Trigonal In2GaAlS6 from first principles

In2GaAlS6 was built from In2GaAlO6 (R3; itself made from In2O3 by substitution) by replacing O by S.

PBEsol: plane-wave DFT (VASP), gave the structure
HSE06@PBE: hybrid DFT (GPAW), at the PBEsol geometry
SevenNet-l3i5: machine-learned potential, relaxed for itself
r2SCAN+rVV10: meta-GGA DFT (VASP), at the PBEsol geometry

Computing times, on virtual CPUs of a shared server
Method | k-points | One run
PBEsol (VASP) | 6×6×6 | not given
r2SCAN+rVV10 (VASP) | 6×6×6 | not given
HSE06@PBE (GPAW) | 4×4×4 | 6.6 min on 6 CPUs
SevenNet-l3i5 | n/a | under 1 s on 1 CPU
One run is the wall time to compute the 10-atom cell from scratch, at fixed geometry with those k-points, plus any analysis of its bands, orbitals and charges, which differs between methods.

The HSE06@PBE k-mesh misses a band edge, which was reached by a step of 0.12 eV along the PBEsol bands. The formation energy's elemental references include the S8 molecule. In PBEsol, the valence edge lies off the points of symmetry and was only roughly located, which at times puts the hole mass 10% or more off.

Trigonal, R3 (No. 146, hexagonal axes), with a = 6.306 Å, c = 17.122 Å
S 9b (0.3604, 0.3144, 0.0878), 9b (0.3147, 0.0255, 0.2468)
Al 3a (0, 0, 0.8453)
Ga 3a (0, 0, 0.1529)
In 3a (0, 0, 0.6380), 3a (0, 0, 0.3601)

Al has 6 S at 2.40 to 2.44 Å; In has 6 S at 2.53 to 2.74 Å; Ga has 6 S at 2.41 to 2.50 Å.

Property | Method and value
Band gap (eV) | PBEsol gives 0.96, HSE06@PBE gives 1.93, r2SCAN+rVV10 gives 1.60
Formation energy (eV/atom) | PBEsol gives −0.698, SevenNet-l3i5 gives −0.628
Volume per atom (Å³) | PBEsol gives 19.65, SevenNet-l3i5 gives 20.50
Bulk modulus (GPa) | SevenNet-l3i5 gives 81
Harmonic-mean electron mass (m_e) | PBEsol gives 0.106
Harmonic-mean hole mass (m_e) | PBEsol gives 0.66

In PBEsol the gap is indirect; the valence edge is mainly S p; the conduction edge is mainly In s and S s.

At 0 K, SevenNet-l3i5 finds no imaginary vibration in a supercell of 80 atoms.